Relaxed structures: Pt2Cu3Au3

The Cu and Au atoms of Pt2Cu3Au3 were arranged in different patterns on the sites that they share. All patterns used one cell of 8 atoms with 6 of these sites, and the atoms and the lattice relaxed.

Pt2Cu3Au3 (P2/m), P2/m order with 67% unlike pairs, relaxed in r2SCAN (VASP):
{"group": "P2/m", "cell": {"a": 4.693, "b": 2.788, "c": 9.279, "beta": 103.18}, "sites": [["Au", "1f", 0, 0.5, 0.5], ["Au", "2n", 0.2839, 0.5, 0.2607], ["Cu", "1g", 0.5, 0, 0.5], ["Cu", "2m", 0.229, 0, 0.7562], ["Pt", "1a", 0, 0, 0], ["Pt", "1e", 0.5, 0.5, 0]]}

Pt2Cu3Au3 (P2/m), P2/m order with 67% unlike pairs, relaxed in PBEsol (GPAW):
{"group": "P2/m", "cell": {"a": 4.669, "b": 2.779, "c": 9.248, "beta": 103.24}, "sites": [["Au", "1f", 0, 0.5, 0.5], ["Au", "2n", 0.2821, 0.5, 0.2596], ["Cu", "1g", 0.5, 0, 0.5], ["Cu", "2m", 0.2299, 0, 0.7561], ["Pt", "1a", 0, 0, 0], ["Pt", "1e", 0.5, 0.5, 0]]}

Pt2Cu3Au3 (P2/m), P2/m order with 67% unlike pairs, relaxed in optB88-vdW (VASP):
{"group": "P2/m", "cell": {"a": 4.74, "b": 2.814, "c": 9.372, "beta": 103.23}, "sites": [["Au", "1f", 0, 0.5, 0.5], ["Au", "2n", 0.284, 0.5, 0.2605], ["Cu", "1g", 0.5, 0, 0.5], ["Cu", "2m", 0.2287, 0, 0.7564], ["Pt", "1a", 0, 0, 0], ["Pt", "1e", 0.5, 0.5, 0]]}

Pt2Cu3Au3 (P2/m), P2/m order with 53% unlike pairs, relaxed in r2SCAN (VASP):
{"group": "P2/m", "cell": {"a": 4.686, "b": 2.784, "c": 9.245, "beta": 97.09}, "sites": [["Au", "1f", 0, 0.5, 0.5], ["Au", "2m", 0.281, 0, 0.7449], ["Cu", "1g", 0.5, 0, 0.5], ["Cu", "2n", 0.2245, 0.5, 0.2431], ["Pt", "1a", 0, 0, 0], ["Pt", "1e", 0.5, 0.5, 0]]}

Pt2Cu3Au3 (P2/m), P2/m order with 53% unlike pairs, relaxed in PBEsol (GPAW):
{"group": "P2/m", "cell": {"a": 4.67, "b": 2.775, "c": 9.202, "beta": 97.48}, "sites": [["Au", "1f", 0, 0.5, 0.5], ["Au", "2m", 0.2781, 0, 0.746], ["Cu", "1g", 0.5, 0, 0.5], ["Cu", "2n", 0.2271, 0.5, 0.244], ["Pt", "1a", 0, 0, 0], ["Pt", "1e", 0.5, 0.5, 0]]}

Pt2Cu3Au3 (Pm), Pm order with 43% unlike pairs, relaxed in PBEsol (GPAW):
{"group": "Pm", "cell": {"a": 4.78, "b": 2.781, "c": 9.007, "beta": 100.53}, "sites": [["Au", "1a", 0.243, 0, 0.7315], ["Au", "1b", 0.2572, 0.5, 0.2695], ["Au", "1b", 0.7464, 0.5, 0.7404], ["Cu", "1a", 0.5182, 0, 0.4967], ["Cu", "1a", 0.7521, 0, 0.2548], ["Cu", "1b", 0.976, 0.5, 0.4887], ["Pt", "1a", 0.0021, 0, 0.0084], ["Pt", "1b", 0.505, 0.5, 0.0101]]}

Pt2Cu3Au3 (Pm), Pm order with 43% unlike pairs, relaxed in optB88-vdW (VASP):
{"group": "Pm", "cell": {"a": 4.848, "b": 2.819, "c": 9.116, "beta": 100.58}, "sites": [["Au", "1a", 0.2425, 0, 0.7294], ["Au", "1b", 0.2575, 0.5, 0.2713], ["Au", "1b", 0.7465, 0.5, 0.7402], ["Cu", "1a", 0.5206, 0, 0.4968], ["Cu", "1a", 0.7521, 0, 0.2547], ["Cu", "1b", 0.9738, 0.5, 0.4881], ["Pt", "1a", 0.0024, 0, 0.0089], ["Pt", "1b", 0.5047, 0.5, 0.0106]]}

Pt2Cu3Au3 (Pm), Pm order with 33% unlike pairs, relaxed in r2SCAN (VASP):
{"group": "Pm", "cell": {"a": 4.791, "b": 2.779, "c": 9.108, "beta": 100.44}, "sites": [["Au", "1a", 0.2469, 0, 0.7497], ["Au", "1b", 0.7411, 0.5, 0.7406], ["Au", "1b", 0.9971, 0.5, 0.4768], ["Cu", "1a", 0.4971, 0, 0.4849], ["Cu", "1a", 0.7352, 0, 0.2506], ["Cu", "1b", 0.2695, 0.5, 0.255], ["Pt", "1a", 0.0065, 0, 0.0233], ["Pt", "1b", 0.5065, 0.5, 0.0189]]}

Pt2Cu3Au3 (Pm), Pm order with 33% unlike pairs, relaxed in PBEsol (GPAW):
{"group": "Pm", "cell": {"a": 4.774, "b": 2.772, "c": 9.053, "beta": 100.48}, "sites": [["Au", "1a", 0.248, 0, 0.7499], ["Au", "1b", 0.743, 0.5, 0.7427], ["Au", "1b", 0.9962, 0.5, 0.4784], ["Cu", "1a", 0.4969, 0, 0.4858], ["Cu", "1a", 0.7366, 0, 0.2497], ["Cu", "1b", 0.2673, 0.5, 0.2545], ["Pt", "1a", 0.0061, 0, 0.0214], ["Pt", "1b", 0.5059, 0.5, 0.0176]]}
